Crystal record: MgSnPb3Se5 (Cm)

MgSnPb3Se5 was modelled from MgPb4Se5 (C2/m; itself made from PbSe by substitution) by replacing 25% of the Pb by Sn in an ordered pattern.

Method
VASP relaxed the cell in HSE06, with PBE PAW potentials (Mg, Se, Sn_d, Pb_d), a 450 eV cutoff, Gaussian smearing of 0.02 eV, 25% exact exchange screened at 0.2 1/Å, and energies, forces and stresses corrected to twice the k-points along each axis by r2SCAN's change. A copy was also relaxed with r2SCAN (VASP).

Computing times, on virtual CPUs of a shared Intel Xeon server
Method | k-points | One run
HSE06 (VASP) | 3×3×3 | 5.6 min on 16 CPUs
r2SCAN (VASP) | 6×6×6 | 3.1 min on 6 CPUs
r2SCAN+rVV10 (VASP) | 6×6×6 | 7.2 min on 1 CPU
SCAN+rVV10 (VASP) | 6×6×6 | 5.5 min on 4 CPUs
r2SCANh (VASP) | 3×3×3 | 3 min on 16 CPUs
One run is the wall time to compute the 10-atom cell from scratch, at fixed geometry with those k-points, plus any analysis of its bands, orbitals and charges, which differs between methods. Semilocal runs correct the energies, forces and stresses of HSE06 (VASP) for a coarse k-mesh, and a single run's time leaves them out.

Spin-orbit coupling is left out of the properties listed below, though the crystal holds Pb. The HSE06 k-mesh is coarse, which can put its gap about 0.1 eV off.

Structure
The crystal is monoclinic (Cm). Its primitive cell in JSON:
{"lattice_angstrom": [[0.0, -4.2421, 0.0], [-7.0854, 2.121, -0.0018], [-1.9346, 2.121, -9.091]], "species": ["Mg", "Se", "Se", "Se", "Se", "Se", "Sn", "Pb", "Pb", "Pb"], "fractional": [[0.9992, 0.4987, 0.4996], [0.1843, 0.5998, 0.7688], [0.4137, 0.2358, 0.5917], [0.5821, 0.7637, 0.4005], [0.8125, 0.403, 0.222], [0.9966, 0.9914, 0.0019], [0.4064, 0.6981, 0.1146], [0.6008, 0.306, 0.8955], [0.8004, 0.9024, 0.6983], [0.204, 0.1009, 0.3071]]}

Properties
Method | Band gap (eV) | Formation energy (eV/atom) | Volume per atom (Å³)
HSE06 | 0.78 | −0.702 | 27.32
r2SCAN | 0.62 | −0.755 | 27.44

In HSE06 the gap is indirect. PBEsol in the program VASP disagrees on the band gap, giving 0.21 eV.

Stability
At 0 K, the machine-learned potential SevenNet-l3i5 finds no imaginary vibration in a supercell of 80 atoms.